Computed properties of ZnY3N (Pmmm)

This crystal was built from MgY3N (Pmmm) by replacing Mg by Zn.

Method
Our DFT code relaxed the cell in r2SCAN, with our DFT code's soft PAW datasets, plane waves to 500 eV, Gaussian smearing of 0.1 eV. A copy was also relaxed with the hybrid HSE06 (our DFT code).

Computing times, on virtual CPUs of a shared AMD EPYC server
Method | k-points | One run
r2SCAN (our DFT code) | 11×8×6 | 62 s on 1 CPU
r2SCAN+SOC (our DFT code) | 11×8×6 | 1.8 min on 1 CPU
HSE06 (our DFT code) | 9×7×5 | 45 s on 4 CPUs
HSE12s (our DFT code) | 9×7×5 | 45 s on 4 CPUs
One run is the wall time to compute the 5-atom cell from scratch, at fixed geometry with those k-points, plus any analysis of its bands, orbitals and charges, which differs between methods.

A machine-learned potential finds that this structure, once disturbed, distorts and gains at least 82 meV per atom. The plasma energy is the unscreened one, from the bands' slopes on the Fermi surface, which was sampled on a fine grid of its own, and not on the k-mesh. It is not the plasmon's energy, which is shifted by transitions between bands. Among metals that have been measured, Drude fits to optical data mostly come within 10% of such values for simple and noble metals. They are up to about 40% lower for transition metals and their compounds, and lower still for strongly correlated ones. The mean over directions is a root mean square. The product ρλ of resistivity and mean free path follows from the Fermi surface alone, which was sampled on a fine grid of its own, and not on the k-mesh. It assumes one mean free path λ for all electrons, and gives neither ρ nor λ by itself. The smaller it is, the less resistivity a thin film's or wire's surfaces add. As a guide to real films it is rough: among metals that have been measured, fits to resistivity against thickness match it for some, and are larger for most, at times tenfold. The mean over directions is a harmonic one. HSE06 tends to make a metal's bands too wide and its moments too large, so a GGA is often nearer to measurement.

Properties
Formation energy (eV/atom): r2SCAN gives −0.818, HSE06 gives −0.771
Volume per atom (Å³): r2SCAN gives 21.70, HSE06 gives 21.92
Drude plasma energy (mean over directions), in eV: r2SCAN gives 2.98
Resistivity times mean free path, ρλ (mean over directions), in 10⁻¹⁶ Ω m²: r2SCAN gives 21.3

It has no band gap in r2SCAN, and the states at the Fermi level are mainly Y d. It has none in HSE06 or HSE12s either. Local-orbital LDA in the program CP2K disagrees on the volume per atom, giving 20.14 Å³.

Stability
At 0 K, r2SCAN finds no imaginary vibration at the zone centre, though the machine-learned potential PET-OMat-S finds it unstable, with imaginary vibration in a supercell of 80 atoms (down to 61i cm⁻¹).

Structure
data_ZnY3N
_symmetry_space_group_name_H-M 'Pmmm'
_symmetry_Int_Tables_number 47
_cell_length_a 3.485
_cell_length_b 4.683
_cell_length_c 6.649
_cell_angle_alpha 90
_cell_angle_beta 90
_cell_angle_gamma 90
loop_
_atom_site_label
_atom_site_fract_x
_atom_site_fract_y
_atom_site_fract_z
N1 0 0.5 0
Zn1 0 0 0.5
Y1 0 0 0
Y2 0.5 0.5 0.2527